Relaxed structures: Pt3TeS3Se2

Biaxial strain was applied to Pt3TeS3Se2 in the (0001) plane. Positive strain is tensile. Indices refer to the conventional cell of the ordered crystal (P3m1). The atoms and the rest of the lattice relaxed, so that the only stress is the imposed one.

Pt3TeS3Se2 (P3m1), -1% biaxial strain in the (0001) plane, relaxed in r2SCAN+D3(BJ) (VASP):
{"group": "P3m1", "cell": {"a": 3.662, "c": 15.585}, "sites": [["Pt", "1a", 0, 0, 0.3168], ["Pt", "1a", 0, 0, 0.6748], ["Pt", "1a", 0, 0, 0.997], ["S", "1c", "2/3", "1/3", 0.2377], ["S", "1c", "2/3", "1/3", 0.5985], ["S", "1c", "2/3", "1/3", 0.9208], ["Se", "1b", "1/3", "2/3", 0.0812], ["Se", "1b", "1/3", "2/3", 0.7591], ["Te", "1b", "1/3", "2/3", 0.414]]}

Pt3TeS3Se2 (P3m1), -1% biaxial strain in the (0001) plane, relaxed in rev-vdW-DF2 (VASP):
{"group": "P3m1", "cell": {"a": 3.705, "c": 14.939}, "sites": [["Pt", "1a", 0, 0, 0.319], ["Pt", "1a", 0, 0, 0.6722], ["Pt", "1a", 0, 0, 0.9963], ["S", "1c", "2/3", "1/3", 0.2366], ["S", "1c", "2/3", "1/3", 0.5929], ["S", "1c", "2/3", "1/3", 0.9171], ["Se", "1b", "1/3", "2/3", 0.0845], ["Se", "1b", "1/3", "2/3", 0.7607], ["Te", "1b", "1/3", "2/3", 0.4207]]}

Pt3TeS3Se2 (P3m1), -2% biaxial strain in the (0001) plane, relaxed in r2SCAN+D3(BJ) (VASP):
{"group": "P3m1", "cell": {"a": 3.625, "c": 15.954}, "sites": [["Pt", "1a", 0, 0, 0.3156], ["Pt", "1a", 0, 0, 0.6753], ["Pt", "1a", 0, 0, 0.9977], ["S", "1c", "2/3", "1/3", 0.2374], ["S", "1c", "2/3", "1/3", 0.5994], ["S", "1c", "2/3", "1/3", 0.922], ["Se", "1b", "1/3", "2/3", 0.0812], ["Se", "1b", "1/3", "2/3", 0.7589], ["Te", "1b", "1/3", "2/3", 0.4125]]}

Pt3TeS3Se2 (P3m1), -2% biaxial strain in the (0001) plane, relaxed in rev-vdW-DF2 (VASP):
{"group": "P3m1", "cell": {"a": 3.667, "c": 15.285}, "sites": [["Pt", "1a", 0, 0, 0.316], ["Pt", "1a", 0, 0, 0.6744], ["Pt", "1a", 0, 0, 0.997], ["S", "1c", "2/3", "1/3", 0.2346], ["S", "1c", "2/3", "1/3", 0.5956], ["S", "1c", "2/3", "1/3", 0.9183], ["Se", "1b", "1/3", "2/3", 0.0845], ["Se", "1b", "1/3", "2/3", 0.7621], ["Te", "1b", "1/3", "2/3", 0.4176]]}

Pt3TeS3Se2 (P3m1), -3% biaxial strain in the (0001) plane, relaxed in r2SCAN+D3(BJ) (VASP):
{"group": "P3m1", "cell": {"a": 3.588, "c": 16.368}, "sites": [["Pt", "1a", 0, 0, 0.3164], ["Pt", "1a", 0, 0, 0.6753], ["Pt", "1a", 0, 0, 0.997], ["S", "1c", "2/3", "1/3", 0.2389], ["S", "1c", "2/3", "1/3", 0.6001], ["S", "1c", "2/3", "1/3", 0.9221], ["Se", "1b", "1/3", "2/3", 0.0798], ["Se", "1b", "1/3", "2/3", 0.758], ["Te", "1b", "1/3", "2/3", 0.4124]]}

Pt3TeS3Se2 (P3m1), -3% biaxial strain in the (0001) plane, relaxed in rev-vdW-DF2 (VASP):
{"group": "P3m1", "cell": {"a": 3.63, "c": 15.653}, "sites": [["Pt", "1a", 0, 0, 0.3127], ["Pt", "1a", 0, 0, 0.6764], ["Pt", "1a", 0, 0, 0.9981], ["S", "1c", "2/3", "1/3", 0.2325], ["S", "1c", "2/3", "1/3", 0.598], ["S", "1c", "2/3", "1/3", 0.92], ["Se", "1b", "1/3", "2/3", 0.0848], ["Se", "1b", "1/3", "2/3", 0.7632], ["Te", "1b", "1/3", "2/3", 0.4143]]}

Pt3TeS3Se2 (P3m1), -3% biaxial strain in the (0001) plane, other dimensions held, relaxed in r2SCAN+D3(BJ) (VASP):
{"group": "P3m1", "cell": {"a": 3.588, "c": 15.235}, "sites": [["Pt", "1a", 0, 0, 0.3163], ["Pt", "1a", 0, 0, 0.6746], ["Pt", "1a", 0, 0, 0.9969], ["S", "1c", "2/3", "1/3", 0.2339], ["S", "1c", "2/3", "1/3", 0.5947], ["S", "1c", "2/3", "1/3", 0.9172], ["Se", "1b", "1/3", "2/3", 0.085], ["Se", "1b", "1/3", "2/3", 0.7629], ["Te", "1b", "1/3", "2/3", 0.4186]]}

Pt3TeS3Se2 (P3m1), -3% biaxial strain in the (0001) plane, other dimensions held, relaxed in rev-vdW-DF2 (VASP):
{"group": "P3m1", "cell": {"a": 3.63, "c": 14.656}, "sites": [["Pt", "1a", 0, 0, 0.3194], ["Pt", "1a", 0, 0, 0.6718], ["Pt", "1a", 0, 0, 0.9957], ["S", "1c", "2/3", "1/3", 0.2336], ["S", "1c", "2/3", "1/3", 0.5893], ["S", "1c", "2/3", "1/3", 0.9131], ["Se", "1b", "1/3", "2/3", 0.0876], ["Se", "1b", "1/3", "2/3", 0.7642], ["Te", "1b", "1/3", "2/3", 0.4254]]}
